Relaxed structures: MnHfF6

One point defect at a time was put into MnHfF6: F vacancy; Mn vacancy; Hf vacancy. The perfect cell has 32 atoms. Its lattice was held, and the atoms relaxed.

MnHfF6 (Fm-3m), spin-polarized, relaxed in r2SCAN:
{"group": "Fm-3m", "cell": {"a": 8.209}, "sites": [["F", "24e", 0, 0, 0.2562], ["Hf", "4b", 0, 0, 0.5], ["Mn", "4a", 0, 0, 0]]}

MnHfF6 (Fm-3m), spin-polarized, relaxed in PBEsol:
{"group": "Fm-3m", "cell": {"a": 8.194}, "sites": [["F", "24e", 0, 0, 0.2559], ["Hf", "4b", 0, 0, 0.5], ["Mn", "4a", 0, 0, 0]]}

A neutral F vacancy in MnHfF6 (Fm-3m), 32-atom cell, spin-polarized, relaxed in r2SCAN:
{"group": "P4mm", "cell": {"a": 8.209, "c": 8.209}, "sites": [["F", "1a", 0, 0, 0.2554], ["F", "1a", 0, 0, 0.7429], ["F", "1b", 0.5, 0.5, 0.2627], ["F", "2c", 0, 0.5, 0.2437], ["F", "2c", 0, 0.5, 0.7562], ["F", "4e", 0, 0.2439, 0.4983], ["F", "4e", 0, 0.2564, 0.0008], ["F", "4f", 0.2452, 0.5, 0.9939], ["F", "4f", 0.257, 0.5, 0.5133], ["Hf", "1a", 0, 0, 0.499], ["Hf", "1b", 0.5, 0.5, 0.5034], ["Hf", "2c", 0, 0.5, 0.9994], ["Mn", "1a", 0, 0, 0.9993], ["Mn", "1b", 0.5, 0.5, 0.9682], ["Mn", "2c", 0, 0.5, 0.5006]]}

A neutral F vacancy in MnHfF6 (Fm-3m), 32-atom cell, spin-polarized, relaxed in PBEsol:
{"group": "P4mm", "cell": {"a": 8.194, "c": 8.194}, "sites": [["F", "1a", 0, 0, 0.2539], ["F", "1a", 0, 0, 0.7419], ["F", "1b", 0.5, 0.5, 0.2713], ["F", "2c", 0, 0.5, 0.2431], ["F", "2c", 0, 0.5, 0.7548], ["F", "4e", 0, 0.2443, 0.4964], ["F", "4e", 0, 0.256, 0.0006], ["F", "4f", 0.2457, 0.5, 0.989], ["F", "4f", 0.2569, 0.5, 0.5218], ["Hf", "1a", 0, 0, 0.4977], ["Hf", "1b", 0.5, 0.5, 0.5089], ["Hf", "2c", 0, 0.5, 0.998], ["Mn", "1a", 0, 0, 0.9982], ["Mn", "1b", 0.5, 0.5, 0.9609], ["Mn", "2c", 0, 0.5, 0.5]]}

A neutral Mn vacancy in MnHfF6 (Fm-3m), 32-atom cell, spin-polarized, relaxed in r2SCAN:
{"group": "Pm-3m", "cell": {"a": 8.209}, "sites": [["F", "6e", 0, 0, 0.2678], ["F", "6f", 0.2557, 0.5, 0.5], ["F", "12h", 0, 0.2583, 0.5], ["Hf", "1b", 0.5, 0.5, 0.5], ["Hf", "3d", 0, 0, 0.5], ["Mn", "3c", 0, 0.5, 0.5]]}

A neutral Mn vacancy in MnHfF6 (Fm-3m), 32-atom cell, spin-polarized, relaxed in PBEsol:
{"group": "Pm-3m", "cell": {"a": 8.194}, "sites": [["F", "6e", 0, 0, 0.2675], ["F", "6f", 0.2555, 0.5, 0.5], ["F", "12h", 0, 0.2585, 0.5], ["Hf", "1b", 0.5, 0.5, 0.5], ["Hf", "3d", 0, 0, 0.5], ["Mn", "3c", 0, 0.5, 0.5]]}

A neutral Hf vacancy in MnHfF6 (Fm-3m), 32-atom cell, spin-polarized, relaxed in r2SCAN:
{"group": "Pm-3m", "cell": {"a": 8.209}, "sites": [["F", "6e", 0, 0, 0.2528], ["F", "6f", 0.2112, 0.5, 0.5], ["F", "12h", 0, 0.2453, 0.5], ["Hf", "3d", 0, 0, 0.5], ["Mn", "1a", 0, 0, 0], ["Mn", "3c", 0, 0.5, 0.5]]}

A neutral Hf vacancy in MnHfF6 (Fm-3m), 32-atom cell, spin-polarized, relaxed in PBEsol:
{"group": "Pm-3m", "cell": {"a": 8.194}, "sites": [["F", "6e", 0, 0, 0.253], ["F", "6f", 0.2108, 0.5, 0.5], ["F", "12h", 0, 0.2454, 0.5], ["Hf", "3d", 0, 0, 0.5], ["Mn", "1a", 0, 0, 0], ["Mn", "3c", 0, 0.5, 0.5]]}
